Relaxed structures: GaAlN2

One point defect at a time was put into GaAlN2: N vacancy (next to 1 Al and 3 Ga); Al-on-Ga antisite (site 2 of 2). The perfect cell has 32 atoms. Its lattice was held, and the atoms relaxed.

A neutral N vacancy (next to 1 Al and 3 Ga) in GaAlN2 (P3m1), 32-atom cell, spin-polarized, relaxed in PBE (VASP):
{"group": "P3m1", "cell": {"a": 6.345, "c": 10.276}, "sites": [["Al", "1a", 0, 0, 0.744], ["Al", "1b", "1/3", "2/3", 0.5033], ["Al", "3d", 0.0018, 0.5009, 0.7485], ["Al", "3d", 0.3338, 0.1669, 0.5033], ["Ga", "1a", 0, 0, 0.255], ["Ga", "1b", "1/3", "2/3", 0.998], ["Ga", "3d", 0.3186, 0.1593, 0.9942], ["Ga", "3d", 0.5003, 0.0005, 0.2526], ["N", "1a", 0, 0, 0.4491], ["N", "1b", "1/3", "2/3", 0.1906], ["N", "1b", "1/3", "2/3", 0.6891], ["N", "3d", 0.0003, 0.5001, 0.933], ["N", "3d", 0.332, 0.166, 0.1896], ["N", "3d", 0.333, 0.1665, 0.6908], ["N", "3d", 0.5001, 0.0003, 0.4477]]}

A neutral Al-on-Ga antisite (site 2 of 2) in GaAlN2 (P3m1), 32-atom cell, relaxed in PBE (VASP):
{"group": "P3m1", "cell": {"a": 6.345, "c": 10.276}, "sites": [["Al", "1a", 0, 0, 0.5038], ["Al", "1a", 0, 0, 0.9964], ["Al", "1c", "2/3", "1/3", 0.7464], ["Al", "3d", 0.0004, 0.5002, 0.5036], ["Al", "3d", 0.1664, 0.3328, 0.7477], ["Ga", "1c", "2/3", "1/3", 0.2542], ["Ga", "3d", 0.0001, 0.5, 0.9971], ["Ga", "3d", 0.1659, 0.3319, 0.2529], ["N", "1a", 0, 0, 0.1838], ["N", "1a", 0, 0, 0.6896], ["N", "1c", "2/3", "1/3", 0.4478], ["N", "1c", "2/3", "1/3", 0.932], ["N", "3d", 0.0006, 0.5003, 0.69], ["N", "3d", 0.1629, 0.3259, 0.9341], ["N", "3d", 0.1664, 0.3328, 0.4468], ["N", "3d", 0.5, 0.0001, 0.1898]]}
